Crystal record: C3H3ClN2O3 (P21/m)

This crystal was derived from C3H3BrN2O3 (P21) by replacing Br by Cl.

The geometry is from HSE06+D3 (VASP, 520 eV cutoff) under symmetry constraints. Single-point runs followed with the hybrid RS-DDH (VASP). Values from r2SCAN+D3(BJ) (our DFT code) and r2SCAN+rVV10 (our DFT code) follow a separate relaxation.

Computing times, on virtual CPUs of a shared Intel Xeon server
Method | k-points | One run
HSE06+D3 (VASP) | 3×3×3 | not given
r2SCAN+D3(BJ) (our DFT code) | 4×4×4 | 1.7 min on 1 CPU
r2SCAN+rVV10 (our DFT code) | 4×4×4 | 52 s on 1 CPU
RS-DDH (VASP) | 2×2×2 | not given
One run is the wall time to compute the 24-atom cell from scratch, at fixed geometry with those k-points, plus any analysis of its bands, orbitals and charges, which differs between methods. One run of RS-DDH (VASP) leaves out the run for its permittivity. Semilocal runs correct the energies, forces and stresses of HSE06+D3 (VASP) for a coarse k-mesh, and a single run's time leaves them out.

The formation energy's elemental references include diamond-cubic C. HSE06+D3 (VASP): In tests on layered crystals, this functional mostly had a layer's own lattice within 1%, but put the layers 2 to 3% too far apart. RS-DDH is a range-separated dielectric-dependent hybrid on PBE, with a quarter of exact exchange within the Thomas-Fermi range and a share 1/ε∞ beyond it. By the cell's electronic permittivity in r2SCAN, 1/ε∞ is 39.8%. The HSE06+D3 k-mesh is coarse, which can put its gap about 0.05 eV off.

The crystal is monoclinic, P21/m (No. 11), with a = 6.739 Å, b = 6.250 Å, c = 6.935 Å, β = 106.0°. Its sites are H 2e (0.193, 1/4, 0.222), 4f (0.010, 0.607, 0.715); C 2e (0.411, 3/4, 0.239), 2e (0.030, 1/4, 0.214), 2e (0.279, 3/4, 0.040); N 2e (0.615, 1/4, 0.091), 2e (0.398, 1/4, 0.776); O 2e (0.923, 1/4, 0.003), 2e (0.590, 3/4, 0.018), 2e (0.228, 1/4, 0.656); Cl 2e (0.645, 1/4, 0.541).

Band gap (eV): HSE06+D3 gives 4.43, r2SCAN+D3(BJ) gives 3.38, r2SCAN+rVV10 gives 3.33, RS-DDH gives 6.22
Formation energy (eV/atom): r2SCAN+D3(BJ) gives −0.143, r2SCAN+rVV10 gives −0.150
Volume per atom (Å³): HSE06+D3 gives 11.70, r2SCAN+D3(BJ) gives 11.23, r2SCAN+rVV10 gives 10.91
Harmonic-mean electron mass (m_e): HSE06+D3 gives 3.904, r2SCAN+D3(BJ) gives 4.161, r2SCAN+rVV10 gives 3.786
Harmonic-mean hole mass (m_e): HSE06+D3 gives 3.28

In HSE06+D3 the gap is direct. The machine-learned potential SevenNet-0+D3(BJ) has no result, as it relaxes the crystal to another structure.